Computed properties of Rh4PtNi (Pm)

Rh4PtNi was built from Ru4PtNi (Amm2; itself made from Ru by substitution) by rearranging the Ni and Pt atoms into a pattern of space group Pm, then replacing Ru by Rh.

How was it computed?
We optimised the atoms and lattice with plane-wave r2SCAN, keeping the symmetry. We then ran the hybrid HSE06 on the result.

Computing times, on virtual CPUs of a shared AMD EPYC server
Method | k-points | One run
r2SCAN | 6×7×5 | 2.3 min on 4 CPUs
HSE06 | 6×7×5 | 4.4 min on 16 CPUs
HSEsol | 6×7×5 | 4.5 min on 16 CPUs
One run is the wall time to compute the 12-atom cell from scratch, at fixed geometry with those k-points, plus any analysis of its bands, orbitals and charges, which differs between methods.

r2SCAN tends to overstate a metal's moments. HSE06 tends to make a metal's bands too wide and its moments too large, so a GGA is often nearer to measurement. The density of states is a broadened average over interpolated bands, and can be 20% or more from the value at the Fermi level itself. Bulk Rh4PtNi was computed with parallel spins. At its relaxed geometry under PBEsol, one antiparallel start ends within 15 meV per magnetic atom, so the true order is left open. That test may not hold for r2SCAN, which finds much larger moments.

Where are the atoms?
The crystal is monoclinic (Pm). Its primitive cell in extended XYZ format, in Å:
12
Lattice="0 5.3819 0.0017 -4.3733 0 0 0 -1.3436 7.0193" pbc="T T T"
Ni -2.187 0.007 1.575
Ni -2.187 2.692 6.23
Pt -2.187 2.74 1.547
Pt -2.187 -0.039 6.259
Rh 0 4.003 5.46
Rh 0 1.358 5.472
Rh 0 -0.006 3.096
Rh 0 2.689 3.122
Rh -2.187 4.038 3.905
Rh -2.187 1.348 3.902
Rh 0 4.08 0.753
Rh 0 1.321 0.806

What does the calculation predict?
Method | Formation energy (eV/atom) | Spin moment per atom (μB) | Volume per atom (Å³) | Density of states within 0.4 eV of E_F (states/eV per atom)
r2SCAN | 0.037 | 0.83 | 13.77 | 1.27
HSE06 | n/a | 1.17 | n/a | 0.47

It has no band gap in r2SCAN, and the states at the Fermi level are mainly Rh d. It has none in HSE06 or HSEsol either. PBEsol in a DFT program disagrees on the spin moment per atom, giving 0.30 μB.

What is known of its stability?
At 0 K, the machine-learned potential MACE-MPA-0 finds no imaginary vibration in a supercell of 48 atoms. In r2SCAN it is unstable against its elements.